Relaxed structures: Hf2S

In Hf2S, one S atom in 8 was replaced by P, Cl or Br. All runs used one cell of 24 atoms, in which the atoms and the lattice relaxed.

P substituting for S in Hf2S (P63/mmc), 1 in 8, relaxed in PBE (VASP):
{"group": "P-6m2", "cell": {"a": 6.783, "c": 11.781}, "sites": [["Hf", "2h", "1/3", "2/3", 0.3502], ["Hf", "2i", "2/3", "1/3", 0.1503], ["Hf", "6n", 0.1667, 0.3334, 0.1495], ["Hf", "6n", 0.332, 0.166, 0.3511], ["P", "1b", 0, 0, 0.5], ["S", "1a", 0, 0, 0], ["S", "3j", 0.5003, 0.0006, 0], ["S", "3k", 0.5001, 0.0001, 0.5]]}
